Relaxed structures: Zr2SnPtSe8

In a sheet of Zr2SnPtSe8, every Se atom was replaced by S or Te. Each began in the structure of Zr2SnPtSe8, and the atoms and the in-plane lattice relaxed within its symmetry.

A sheet of Zr2SnPtS8, relaxed in LDA (GPAW):
12
Lattice="3.4715 -6.1613 0 3.6005 6.1626 0 0 0 16.0522" pbc="T T F"
S 1.688 1.08 6.533
S 3.371 -2.075 6.616
S 5.263 1.164 6.616
S 3.664 4.059 6.585
Pt 1.736 -3.081 8.026
Zr 0 0 8.026
Sn 3.536 0.001 8.026
Zr 1.8 3.081 8.026
S 1.809 -1.162 9.436
S 3.701 2.076 9.436
S 3.408 -4.058 9.468
S 5.384 -1.079 9.519

A sheet of Zr2SnPtTe8, unstable to distortion according to a learned potential, relaxed in LDA (GPAW):
12
Lattice="3.9639 -6.7755 0 3.8849 6.6495 0 0 0 16.5053" pbc="T T F"
Te 1.879 1.132 6.461
Te 3.826 -2.405 6.572
Te 5.916 1.172 6.572
Te 4.045 4.326 6.563
Pt 1.982 -3.388 8.253
Sn 3.924 -0.063 8.253
Zr 0 0 8.253
Zr 1.942 3.325 8.253
Te 3.804 -4.452 9.943
Te 1.933 -1.298 9.933
Te 4.023 2.278 9.933
Te 5.97 -1.258 10.044

A sheet of Zr2SnPtS8, held on the lattice of Zr2SnPtSe8, relaxed in LDA (GPAW):
12
Lattice="3.6062 -6.3953 0 3.7358 6.3942 0 0 0 16.2103" pbc="T T F"
S 1.763 1.114 6.685
S 3.814 4.204 6.743
S 3.5 -2.17 6.764
S 5.477 1.213 6.764
Pt 1.803 -3.198 8.105
Zr 0 0 8.105
Sn 3.671 -0.001 8.105
Zr 1.868 3.197 8.105
S 1.865 -1.214 9.446
S 3.842 2.169 9.446
S 3.528 -4.206 9.467
S 5.579 -1.115 9.525
